Computed properties of Ca2PdO2Cl2 (I4/mmm)

Ca2PdO2Cl2 was derived from Ca2CuO2Cl2 (I4/mmm) by replacing Cu by Pd.

PBEsol: plane-wave DFT (VASP), gave the structure
SevenNet-0: machine-learned potential, relaxed for itself
MS2: meta-GGA DFT (VASP), at the PBEsol geometry

Computing times, on virtual CPUs of a shared server
Method | k-points | One run
PBEsol (VASP) | 10×10×10 | 1.8 min on 2 CPUs
MS2 (VASP) | 10×10×10 | 5.8 min on 4 CPUs
SevenNet-0 | n/a | under 1 s on 1 CPU
One run is the wall time to compute the 7-atom cell from scratch, at fixed geometry with those k-points, plus any analysis of its bands, orbitals and charges, which differs between methods.

A machine-learned potential finds that this structure, once disturbed, distorts and gains at least 78 meV per atom. The density of states is a broadened average over interpolated bands, and can be 20% or more from the value at the Fermi level itself. The orbitals' densities at the program's own Fermi level add up to more than the PBEsol density of states. Two such values in three are over 10% too low, and some by half.

The crystal is tetragonal, I4/mmm (No. 139), with a = 3.969 Å, c = 14.823 Å. Its sites are O 4c (0, 1/2, 0); Cl 4e (0, 0, 0.1910); Ca 4e (0, 0, 0.3915); Pd 2a (0, 0, 0).

Formation energy (eV/atom): PBEsol gives −1.952
Volume per atom (Å³): PBEsol gives 16.68, SevenNet-0 gives 17.41
Bulk modulus (GPa): SevenNet-0 gives 65
Density of states at E_F (states/eV per atom): PBEsol gives 0.28, MS2 gives 0.14

It has no band gap in PBEsol, and the states at the Fermi level are mainly Pd d and O p.

At 0 K, SevenNet-0 finds a vibration that is very soft or unstable.